Relaxed structures: Sr2ZnGa4Al3

One point defect at a time was put into Sr2ZnGa4Al3: Ga vacancy (site 1 of 3); Ga vacancy (site 3 of 3); Sr vacancy. The perfect cell has 30 atoms. Its lattice was held, and the atoms relaxed.

A neutral Ga vacancy (site 1 of 3) in Sr2ZnGa4Al3 (P-4m2), 30-atom cell, relaxed in r2SCAN:
{"group": "C222", "cell": {"a": 6.18, "b": 18.541, "c": 10.964}, "sites": [["Al", "2a", 0, 0, 0], ["Al", "4g", 0, 0.3334, 0], ["Al", "4k", 0.25, 0.25, 0.6315], ["Al", "8l", 0.2435, 0.0808, 0.3747], ["Ga", "2c", 0, 0.5, 0.5], ["Ga", "4h", 0, 0.1651, 0.5], ["Ga", "4h", 0, 0.3338, 0.5], ["Ga", "4k", 0.25, 0.25, 0.8671], ["Ga", "8l", 0.2476, 0.0827, 0.1369], ["Sr", "4k", 0.25, 0.25, 0.2516], ["Sr", "8l", 0.2449, 0.4154, 0.7496], ["Zn", "2b", 0, 0.5, 0], ["Zn", "4g", 0, 0.1655, 0]]}

A neutral Ga vacancy (site 1 of 3) in Sr2ZnGa4Al3 (P-4m2), 30-atom cell, relaxed in PBEsol:
{"group": "C222", "cell": {"a": 6.128, "b": 18.383, "c": 10.92}, "sites": [["Al", "2a", 0, 0, 0], ["Al", "4g", 0, 0.3337, 0], ["Al", "4k", 0.25, 0.25, 0.6308], ["Al", "8l", 0.2272, 0.0756, 0.3766], ["Ga", "2c", 0, 0.5, 0.5], ["Ga", "4h", 0, 0.1659, 0.5], ["Ga", "4h", 0, 0.3375, 0.5], ["Ga", "4k", 0.25, 0.25, 0.8669], ["Ga", "8l", 0.2463, 0.0825, 0.1382], ["Sr", "4k", 0.25, 0.25, 0.2539], ["Sr", "8l", 0.2401, 0.4146, 0.7512], ["Zn", "2b", 0, 0.5, 0], ["Zn", "4g", 0, 0.1653, 0]]}

A neutral Ga vacancy (site 3 of 3) in Sr2ZnGa4Al3 (P-4m2), 30-atom cell, relaxed in r2SCAN:
29
Lattice="4.3701 4.3701 0 8.7403 -4.3701 0 0 0 -10.9643" pbc="T T T"
Zn 8.771 -4.326 -10.957
Zn 8.71 -0.044 -10.957
Al 6.555 2.185 -10.953
Zn 4.37 0 -10.94
Ga 10.925 0 -9.576
Ga 2.177 0.007 -9.507
Ga 6.563 -0.007 -9.507
Sr 4.364 -2.171 -8.216
Sr 8.74 -2.185 -8.23
Sr 4.376 2.171 -8.216
Al 10.925 0 -6.967
Al 2.171 0.009 -6.936
Al 6.569 -0.009 -6.936
Ga 8.726 -4.344 -5.482
Ga 6.578 -2.199 -5.487
Ga 10.902 -2.171 -5.487
Ga 4.37 0 -5.49
Ga 8.754 -0.026 -5.482
Ga 6.555 2.185 -5.485
Al 8.74 -2.185 -3.961
Al 4.361 2.195 -4.036
Al 8.749 2.176 -4.036
Sr 2.193 0 -2.737
Sr 6.547 0 -2.737
Sr 10.925 0 -2.728
Ga 8.785 2.119 -1.449
Ga 4.325 2.251 -1.449
Al 6.613 -2.156 -0.008
Al 10.867 -2.214 -0.008

A neutral Ga vacancy (site 3 of 3) in Sr2ZnGa4Al3 (P-4m2), 30-atom cell, relaxed in PBEsol:
29
Lattice="4.333 4.333 0 8.666 -4.333 0 0 0 -10.9197" pbc="T T T"
Zn 4.333 0 -10.899
Al 6.499 2.166 -10.912
Ga 2.152 0.02 -9.478
Ga 6.514 -0.02 -9.478
Ga 10.832 0 -9.539
Sr 4.331 -2.15 -8.195
Sr 8.666 -2.166 -8.195
Sr 4.335 2.15 -8.195
Al 2.146 0.012 -6.919
Al 6.52 -0.012 -6.919
Al 10.832 0 -6.945
Ga 4.333 0 -5.472
Ga 6.499 2.166 -5.464
Ga 8.651 -4.269 -5.435
Ga 6.562 -2.18 -5.442
Ga 10.77 -2.153 -5.442
Ga 8.681 -0.064 -5.435
Al 8.689 2.148 -4.013
Al 4.31 2.185 -4.013
Al 8.666 -2.166 -3.799
Sr 2.193 -0.027 -2.727
Sr 6.473 0.027 -2.727
Sr 10.832 0 -2.728
Ga 8.734 2.1 -1.428
Ga 4.265 2.233 -1.428
Al 10.67 -2.186 -0.067
Al 6.662 -2.147 -0.067
Zn 8.687 -4.247 -0.028
Zn 8.645 -0.086 -0.028

A neutral Sr vacancy in Sr2ZnGa4Al3 (P-4m2), 30-atom cell, relaxed in r2SCAN:
29
Lattice="4.3701 4.3701 0 8.7403 -4.3701 0 0 0 -10.9643" pbc="T T T"
Zn 8.743 -4.344 -10.953
Zn 4.37 0 -10.955
Zn 8.738 -0.026 -10.953
Al 6.555 2.185 -10.96
Al 6.604 -2.184 -10.923
Al 10.876 -2.186 -10.923
Ga 2.162 0.01 -9.5
Ga 6.578 -0.01 -9.5
Ga 10.925 0 -9.511
Sr 4.375 -2.18 -8.226
Sr 4.365 2.18 -8.226
Al 6.637 -0.075 -6.96
Al 10.925 0 -7.004
Al 2.103 0.075 -6.96
Ga 6.565 -2.22 -5.488
Ga 10.916 -2.15 -5.488
Ga 4.37 0 -5.521
Ga 8.778 -0.008 -5.488
Ga 13.073 0.008 -5.488
Ga 6.555 2.185 -5.51
Al 4.369 -2.18 -4.019
Al 8.74 -2.185 -4.018
Al 4.371 2.18 -4.019
Sr 2.181 0.002 -2.725
Sr 6.559 -0.002 -2.725
Sr 10.925 0 -2.706
Ga 4.386 -2.182 -1.45
Ga 8.74 -2.185 -1.475
Ga 4.355 2.182 -1.45

A neutral Sr vacancy in Sr2ZnGa4Al3 (P-4m2), 30-atom cell, relaxed in PBEsol:
29
Lattice="4.333 4.333 0 8.666 -4.333 0 0 0 -10.9197" pbc="T T T"
Zn 8.667 -4.315 -10.916
Al 6.541 -2.165 -10.885
Al 10.791 -2.168 -10.885
Zn 4.333 0 -10.908
Zn 8.665 -0.018 -10.916
Al 6.499 2.166 -10.917
Ga 2.142 0.009 -9.462
Ga 6.524 -0.009 -9.462
Ga 10.832 0 -9.475
Sr 4.336 -2.158 -8.192
Sr 4.33 2.158 -8.192
Al 10.832 0 -6.982
Al 6.585 -0.078 -6.939
Al 2.081 0.078 -6.939
Ga 6.503 -2.202 -5.46
Ga 10.829 -2.131 -5.46
Ga 4.333 0 -5.504
Ga 8.705 -0.001 -5.458
Ga 12.96 0.001 -5.458
Ga 6.499 2.166 -5.493
Al 4.327 -2.156 -3.99
Al 8.666 -2.166 -3.992
Al 4.339 2.156 -3.99
Sr 2.161 0.002 -2.712
Sr 6.505 -0.002 -2.712
Sr 10.832 0 -2.696
Ga 8.666 -2.166 -1.471
Ga 4.348 -2.161 -1.447
Ga 4.318 2.161 -1.447
